Relaxed structures: BeZn2STe2

Films of BeZn2STe2 with (10-10) faces were cut to different thicknesses. Each has the bulk's composition, and bare surfaces. Indices refer to the conventional cell of the ordered crystal (P63mc). The in-plane lattice was held at the bulk's, and all atoms relaxed.

BeZn2STe2 (P63mc), relaxed in SOGGA (VASP):
{"group": "P6_3mc", "cell": {"a": 3.996, "c": 19.741}, "sites": [["Be", "2b", "1/3", "2/3", 0.6788], ["S", "2b", "1/3", "2/3", 0.7847], ["Te", "2b", "1/3", "2/3", 0.1364], ["Te", "2b", "1/3", "2/3", 0.4511], ["Zn", "2b", "1/3", "2/3", 0.0053], ["Zn", "2b", "1/3", "2/3", 0.3188]]}

The (10-10) surface of BeZn2STe2 (P63mc), 3.5 Å film, relaxed in HSE06 (our DFT code):
12
Lattice="4.0528 0 0 0 19.996 0 0 0 14.1578" pbc="T T F"
Te 2.026 11.028 5.74
Te 2.026 17.514 6.281
Zn 0 9.783 6.682
Zn 2.026 13.392 6.763
Be 0 16.352 6.771
S 2.026 4.417 6.968
S 0 14.415 7.19
Zn 0 3.394 7.395
Be 2.026 6.354 7.387
Zn 2.026 19.781 7.475
Te 0 7.516 7.876
Te 0 1.03 8.418

The (10-10) surface of BeZn2STe2 (P63mc), 3.5 Å film, relaxed in PBEsol (our DFT code):
12
Lattice="4.0104 0 0 0 19.7961 0 0 0 14.1578" pbc="T T F"
Te 2.005 10.913 5.716
Te 2.005 17.358 6.27
Zn 0 9.691 6.676
Zn 2.005 13.247 6.751
Be 0 16.194 6.778
S 2.005 4.357 6.969
S 0 14.255 7.188
Zn 0 3.349 7.407
Be 2.005 6.296 7.38
Zn 2.005 19.589 7.481
Te 0 7.46 7.888
Te 0 1.015 8.441

The (10-10) surface of BeZn2STe2 (P63mc), 3.5 Å film, relaxed in r2SCAN (our DFT code):
12
Lattice="4.0454 0 0 0 19.9355 0 0 0 14.1578" pbc="T T F"
Te 2.023 10.993 5.749
Te 2.023 17.473 6.293
Zn 0 9.763 6.684
Zn 2.023 13.347 6.76
Be 0 16.302 6.78
S 2.023 4.388 6.981
S 0 14.356 7.177
Zn 0 3.379 7.398
Be 2.023 6.334 7.378
Zn 2.023 19.731 7.474
Te 0 7.505 7.865
Te 0 1.025 8.409

The (10-10) surface of BeZn2STe2 (P63mc), 3.5 Å film, relaxed in SOGGA (VASP):
12
Lattice="3.9965 0 0 0 19.7412 0 0 0 14.1578" pbc="T T F"
Te 1.998 10.889 5.723
Te 1.998 17.308 6.26
Zn 0 9.666 6.687
Zn 1.998 13.211 6.779
Be 0 16.146 6.792
S 1.998 4.342 6.922
S 0 14.213 7.236
Zn 0 3.34 7.379
Be 1.998 6.275 7.366
Zn 1.998 19.537 7.471
Te 0 7.437 7.898
Te 0 1.019 8.435

The (10-10) surface of BeZn2STe2 (P63mc), 6.9 Å film, relaxed in HSE06 (our DFT code):
24
Lattice="4.0528 0 0 0 19.996 0 0 0 17.6311" pbc="T T F"
Te 2.026 11.024 6.127
Te 2.026 17.079 6.377
S 2.026 4.457 6.484
Zn 2.026 19.541 6.909
Be 2.026 6.326 7.069
Zn 2.026 13.318 7.205
Zn 0 3.755 7.424
Te 0 1.014 7.495
Zn 0 10.211 7.546
Be 0 16.45 7.629
Te 0 7.464 7.669
S 0 14.336 7.849
S 0 4.338 9.782
Be 0 6.452 10.002
Te 0 17.462 9.962
Zn 0 0.213 10.085
Te 0 11.012 10.136
Zn 0 13.753 10.208
Zn 2.026 3.32 10.426
Be 2.026 16.324 10.562
Zn 2.026 9.543 10.722
S 2.026 14.455 11.147
Te 2.026 7.081 11.254
Te 2.026 1.026 11.504

The (10-10) surface of BeZn2STe2 (P63mc), 6.9 Å film, relaxed in PBEsol (our DFT code):
24
Lattice="4.0104 0 0 0 19.7961 0 0 0 17.6311" pbc="T T F"
Te 2.005 10.902 6.161
Te 2.005 16.906 6.39
S 2.005 4.39 6.502
Zn 2.005 19.339 6.959
Be 2.005 6.259 7.091
Zn 2.005 13.17 7.25
Te 0 1.015 7.503
Zn 0 3.717 7.459
Zn 0 10.12 7.588
Te 0 7.414 7.67
Be 0 16.301 7.657
S 0 14.191 7.855
S 0 4.293 9.776
Zn 0 0.222 10.044
Be 0 6.403 9.974
Te 0 17.312 9.961
Te 0 10.913 10.128
Zn 0 13.615 10.172
Zn 2.005 3.272 10.381
Be 2.005 16.157 10.54
Zn 2.005 9.441 10.672
S 2.005 14.288 11.129
Te 2.005 7.008 11.241
Te 2.005 1.004 11.47

The (10-10) surface of BeZn2STe2 (P63mc), 6.9 Å film, relaxed in r2SCAN (our DFT code):
24
Lattice="4.0454 0 0 0 19.9355 0 0 0 17.6311" pbc="T T F"
Te 2.023 10.992 6.158
Te 2.023 17.038 6.368
S 2.023 4.425 6.507
Zn 2.023 19.481 6.929
Be 2.023 6.306 7.065
Zn 2.023 13.274 7.234
Zn 0 3.732 7.441
Te 0 1.01 7.483
Zn 0 10.188 7.57
Be 0 16.405 7.631
Te 0 7.459 7.653
S 0 14.286 7.85
S 0 4.319 9.781
Be 0 6.437 10
Te 0 17.427 9.978
Zn 0 0.22 10.061
Te 0 10.978 10.148
Zn 0 13.699 10.19
Zn 2.023 3.306 10.397
Be 2.023 16.274 10.566
Zn 2.023 9.514 10.702
S 2.023 14.393 11.124
Te 2.023 7.07 11.263
Te 2.023 1.024 11.473

The (10-10) surface of BeZn2STe2 (P63mc), 6.9 Å film, relaxed in SOGGA (VASP):
24
Lattice="3.9965 0 0 0 19.7412 0 0 0 17.6311" pbc="T T F"
Te 1.998 10.857 6.174
Te 1.998 16.851 6.383
S 1.998 4.38 6.49
Zn 1.998 19.276 6.978
Be 1.998 6.24 7.114
Zn 1.998 13.116 7.273
Te 0 1.025 7.488
Zn 0 3.726 7.459
Zn 0 10.104 7.617
Te 0 7.404 7.688
Be 0 16.256 7.658
S 0 14.147 7.862
S 0 4.276 9.769
Te 0 17.275 9.943
Zn 0 0.233 10.014
Be 0 6.385 9.973
Te 0 10.895 10.143
Zn 0 13.597 10.172
Zn 1.998 3.246 10.358
Be 1.998 16.111 10.517
Zn 1.998 9.405 10.653
S 1.998 14.251 11.141
Te 1.998 6.98 11.248
Te 1.998 0.987 11.457

The (10-10) surface of BeZn2STe2 (P63mc), 10.4 Å film, relaxed in HSE06 (our DFT code):
36
Lattice="4.0528 0 0 0 19.996 0 0 0 21.1044" pbc="T T F"
Te 2.026 11.01 5.991
Te 2.026 17.024 6.368
S 2.026 4.397 6.661
Zn 2.026 19.496 6.837
Be 2.026 6.287 7.139
Zn 2.026 13.267 7.149
Te 0 0.988 7.376
Zn 0 10.195 7.414
Zn 0 3.74 7.641
Be 0 16.405 7.631
Te 0 7.46 7.68
S 0 14.287 7.831
Te 0 17.336 9.932
Zn 0 19.984 9.854
S 0 4.416 9.957
Be 0 6.522 10.023
Te 0 11.001 9.96
Zn 0 13.645 10.14
Zn 2.026 3.647 10.965
Te 2.026 1.003 11.145
S 2.026 14.414 11.147
Be 2.026 16.52 11.081
Te 2.026 7.338 11.172
Zn 2.026 9.986 11.25
S 2.026 4.289 13.274
Te 2.026 17.458 13.424
Be 2.026 6.407 13.474
Zn 2.026 13.738 13.463
Zn 2.026 0.197 13.69
Te 2.026 10.986 13.728
Zn 0 3.269 13.956
Be 0 16.285 13.965
Zn 0 9.498 14.268
S 0 14.395 14.443
Te 0 7.026 14.736
Te 0 1.012 15.114

The (10-10) surface of BeZn2STe2 (P63mc), 10.4 Å film, relaxed in PBEsol (our DFT code):
36
Lattice="4.0104 0 0 0 19.7961 0 0 0 21.1044" pbc="T T F"
Te 2.005 10.891 6.043
Te 2.005 16.852 6.394
S 2.005 4.328 6.703
Zn 2.005 19.292 6.924
Be 2.005 6.22 7.177
Zn 2.005 13.115 7.223
Te 0 0.992 7.404
Zn 0 10.103 7.468
Zn 0 3.698 7.696
Te 0 7.409 7.694
Be 0 16.248 7.664
S 0 14.139 7.865
Zn 0 19.79 9.843
Te 0 17.176 9.941
S 0 4.367 9.97
Be 0 6.47 10.015
Te 0 10.891 9.976
Zn 0 13.504 10.145
Zn 2.005 3.606 10.96
Te 2.005 0.993 11.128
S 2.005 14.265 11.134
Be 2.005 16.368 11.09
Te 2.005 7.278 11.163
Zn 2.005 9.892 11.261
S 2.005 4.241 13.239
Be 2.005 6.35 13.44
Zn 2.005 13.596 13.408
Te 2.005 17.307 13.41
Zn 2.005 0.205 13.636
Te 2.005 10.891 13.7
Zn 0 3.217 13.882
Be 0 16.118 13.927
Zn 0 9.394 14.181
S 0 14.226 14.401
Te 0 6.954 14.71
Te 0 0.993 15.062

The (10-10) surface of BeZn2STe2 (P63mc), 10.4 Å film, relaxed in r2SCAN (our DFT code):
36
Lattice="4.0454 0 0 0 19.9355 0 0 0 21.1044" pbc="T T F"
Te 2.023 10.982 6.027
Te 2.023 16.982 6.355
S 2.023 4.363 6.695
Zn 2.023 19.433 6.869
Be 2.023 6.264 7.136
Zn 2.023 13.223 7.19
Te 0 0.984 7.374
Zn 0 10.173 7.441
Be 0 16.358 7.629
Zn 0 3.712 7.669
Te 0 7.453 7.661
S 0 14.238 7.847
Zn 0 19.932 9.844
Te 0 17.301 9.935
S 0 4.393 9.966
Be 0 6.506 10.017
Te 0 10.968 9.976
Zn 0 13.596 10.144
Zn 2.023 3.628 10.961
Te 2.023 1 11.128
S 2.023 14.361 11.138
Be 2.023 16.474 11.087
Te 2.023 7.333 11.17
Zn 2.023 9.965 11.261
S 2.023 4.27 13.257
Zn 2.023 13.68 13.436
Te 2.023 17.421 13.443
Be 2.023 6.39 13.475
Zn 2.023 0.205 13.663
Te 2.023 10.952 13.731
Zn 0 3.256 13.914
Be 0 16.232 13.968
Zn 0 9.466 14.236
S 0 14.331 14.409
Te 0 7.015 14.75
Te 0 1.014 15.078

The (10-10) surface of BeZn2STe2 (P63mc), 10.4 Å film, relaxed in SOGGA (VASP):
36
Lattice="3.9965 0 0 0 19.7412 0 0 0 21.1044" pbc="T T F"
Te 1.998 10.855 6.047
Te 1.998 16.798 6.399
S 1.998 4.31 6.697
Zn 1.998 19.228 6.963
Be 1.998 6.197 7.198
Zn 1.998 13.062 7.253
Te 0 0.999 7.407
Zn 0 10.081 7.481
Zn 0 3.699 7.703
Te 0 7.397 7.706
Be 0 16.201 7.673
S 0 14.093 7.88
Zn 0 19.739 9.835
Te 0 17.133 9.94
S 0 4.358 9.967
Be 0 6.459 10.014
Te 0 10.864 9.981
Zn 0 13.471 10.153
Zn 1.998 3.6 10.951
Te 1.998 0.994 11.123
S 1.998 14.229 11.137
Be 1.998 16.33 11.091
Te 1.998 7.262 11.165
Zn 1.998 9.868 11.269
S 1.998 4.223 13.224
Be 1.998 6.33 13.432
Zn 1.998 13.57 13.402
Te 1.998 17.268 13.398
Zn 1.998 0.211 13.623
Te 1.998 10.87 13.698
Zn 0 3.192 13.851
Be 0 16.068 13.906
Zn 0 9.357 14.141
S 0 14.18 14.407
Te 0 6.928 14.705
Te 0 0.984 15.057
